Relaxed structures: In2SeS

Sheets with different numbers of (0001) layers were taken from layered In2SeS, stacked as in the bulk. Each sheet stands free in vacuum, and its atoms and in-plane lattice relaxed.

In2SeS (R3m), relaxed in PBE+D3(BJ) (VASP):
{"group": "R3m", "cell": {"a": 3.959, "c": 48.967}, "sites": [["In", "3a", 0, 0, 0.4461], ["In", "3a", 0, 0, 0.5031], ["In", "3a", 0, 0, 0.9408], ["In", "3a", 0, 0, 0.9978], ["S", "3a", 0, 0, 0.193], ["S", "3a", 0, 0, 0.5843], ["Se", "3a", 0, 0, 0.0856], ["Se", "3a", 0, 0, 0.6917]]}

A sheet of In2SeS (R3m), 1 layer, relaxed in PBE+D3(BJ) (VASP):
4
Lattice="3.9491 0 0 -1.9745 3.42 0 0 0 18.2589" pbc="T T F"
Se 1.975 1.14 6.487
In 0 0 7.827
In 0 0 10.624
S 1.975 1.14 11.775

A sheet of In2SeS (R3m), 2 layers, relaxed in PBE+D3(BJ) (VASP):
8
Lattice="3.9545 0 0 -1.9772 3.4247 0 0 0 26.3542" pbc="T T F"
Se 1.977 1.142 6.483
In 0 0 7.819
In 0 0 10.615
S 1.977 1.142 11.754
S 0 2.283 14.601
In 1.977 1.142 15.74
In 1.977 1.142 18.536
Se 0 2.283 19.872

A sheet of In2SeS (R3m), 3 layers, relaxed in PBE+D3(BJ) (VASP):
12
Lattice="3.9553 0 0 -1.9777 3.4254 0 0 0 34.5803" pbc="T T F"
Se 1.978 1.142 6.486
In 0 0 7.822
In 0 0 10.617
S 1.978 1.142 11.755
S 0 2.284 14.595
In 1.978 1.142 15.732
In 1.978 1.142 18.525
Se 0 2.284 19.855
Se 0 0 22.824
In 0 2.284 24.157
In 0 2.284 26.953
S 0 0 28.099
